Ho2Pr2Co2As5 (P-3m1)

The starting structure is that of Pr4Mn2As5 (P-3m1), with the Pr on one of its sites replaced by Ho, and Mn replaced by Co.

Method
VASP relaxed the atoms and the lattice in PBE, with PBE PAW potentials (Co, As, Pr_3, Ho_3), a 520 eV cutoff, Gaussian smearing of 0.1 eV and 8×8×2 k-points along the computed cell's own vectors. The spins are collinear and spin–orbit coupling is left out, so no moment has an orbital part. An atom's moment is the part within a sphere round it, so the atoms' moments needn't add up to the cell's. In a test, a search of spin orders like the one below ended with antiparallel spins for three in four known antiferromagnets, and with parallel ones for seven in eight ferromagnets.

Computing times, on virtual CPUs of a shared Intel Xeon server
Method | k-points | Work | Runs | Total CPU time
PBE (VASP) | 8×8×2 | 1 cell of 11 atoms, relaxed | 5 | 7.2 h
A total includes any relaxation, mostly from another method's geometry, and further runs for band edges, spin states, other properties or references, whose cells and meshes can differ.

The 4f electrons of Pr are frozen in the core, as in Pr³⁺, so no computed moment includes theirs. By Hund's rules the free ion has 3.2 μB, from spin and orbit together, and a crystal's field can lower that. The 4f electrons of Ho are frozen in the core, as in Ho³⁺, so no computed moment includes theirs. By Hund's rules the free ion has 10 μB, from spin and orbit together, and a crystal's field can lower that. The PBE formation energy is against the pure elements, each relaxed by the same method, and has no fitted corrections. In a test on known compounds, such values lay typically 0.05 eV per atom from measured enthalpies, and over 0.18 in one case of ten. It doesn't show whether the crystal is stable against other compounds.

Structure
The crystal is trigonal (P-3m1). Its 11-atom cell in extended XYZ format, in Å:
11
Lattice="4.0658 0 0 -2.0329 3.5211 0 0 0 17.0871" pbc="T T T"
Co 2.033 1.174 7.666
Co 0 2.347 9.421
As 2.033 1.174 9.946
As 0 2.347 7.141
As 2.033 1.174 3.349
As 0 2.347 13.738
As 0 0 0
Pr 0 0 11.922
Pr 0 0 5.165
Ho 2.033 1.174 15.415
Ho 0 2.347 1.672

Spin moments in μB, without the 4f electrons of Pr and Ho, in the same order of atoms:
PBE: 0.04 0.04 0.00 0.00 0.00 0.00 0.00 0.00 0.00 0.00 0.00

Results
Property | Method and value
Net spin moment of the 11-atom cell, without the 4f electrons of Pr and Ho | PBE gives 0.09 μB
Formation energy | PBE gives −1.089 eV/atom
Volume | PBE gives 22.24 Å³ per atom

In PBE the state given has no atom with a moment of 0.1 μB or more, and no gap or one of under 0.1 eV. Its spins started with sizes of 2.5 μB on Co. The crystal was first relaxed from a start with parallel spins, and two other patterns of signs were then tried at that geometry. The first state is the one given. The nearest other had no atom with a moment of 0.1 μB or more, with a net moment of 0.00 μB for this cell, and lay within 1 meV per atom of Co of it, above or below. So small a difference leaves the true order open. The relaxation kept the symmetry of the atoms and their starting spins. Any distortions of under 0.02 Å were then averaged out.